Crystal record: Ti2VSn (Ama2)

The starting structure is a calculated one from the Open Quantum Materials Database.

Structure relaxed by r2SCAN in our DFT code. Also run on that structure: the hybrid HSE06 (our DFT code). Relaxed separately: PBEsol (our DFT code) and the machine-learned potential MACE-MPA-0.

Computing times, on virtual CPUs of a shared AMD EPYC server
Method | k-points | One run
r2SCAN (our DFT code) | 8×8×8 | 95 s on 1 CPU
PBEsol (our DFT code) | 8×8×8 | 61 s on 1 CPU
OFR2 (VASP) | 8×8×8 | not given
r2SCAN+SOC (our DFT code) | 8×8×8 | 2.5 min on 2 CPUs
HSE06 (our DFT code) | 7×7×7 | 65 s on 8 CPUs
MACE-MPA-0 | n/a | under 1 s on 1 CPU
One run is the wall time to compute the 8-atom cell from scratch, at fixed geometry with those k-points, plus any analysis of its bands, orbitals and charges, which differs between methods.

HSE06 tends to make a metal's bands too wide and its moments too large, so a GGA is often nearer to measurement. The density of states is a broadened average over interpolated bands, and can be 20% or more from the value at the Fermi level itself.

data_Ti2VSn
_symmetry_space_group_name_H-M 'Ama2'
_symmetry_Int_Tables_number 40
_cell_length_a 5.129
_cell_length_b 7.439
_cell_length_c 7.09
_cell_angle_alpha 90
_cell_angle_beta 90
_cell_angle_gamma 90
loop_
_atom_site_label
_atom_site_fract_x
_atom_site_fract_y
_atom_site_fract_z
Ti1 0 0 0.011
Ti2 0.25 0.3768 0.1216
V1 0.25 0.1128 0.3606
Sn1 0.25 0.2446 0.7473

At 0 K, PBEsol finds an imaginary vibration in a supercell of 64 atoms, which may only come from too few k-points.

Formation energy (eV/atom): r2SCAN gives −0.217, PBEsol gives −0.240, MACE-MPA-0 gives −0.232
Volume per atom (Å³): r2SCAN gives 16.91, PBEsol gives 16.44, MACE-MPA-0 gives 16.85
Bulk modulus (GPa): MACE-MPA-0 gives 115
Density of states at E_F (states/eV per atom): r2SCAN gives 1.49, HSE06 gives 0.97, PBEsol gives 1.70
Highest phonon at Γ (cm⁻¹): PBEsol gives 304, MACE-MPA-0 gives 288

It has no band gap in r2SCAN, and the states at the Fermi level are mainly Ti d and V d. It has none in HSE06 either.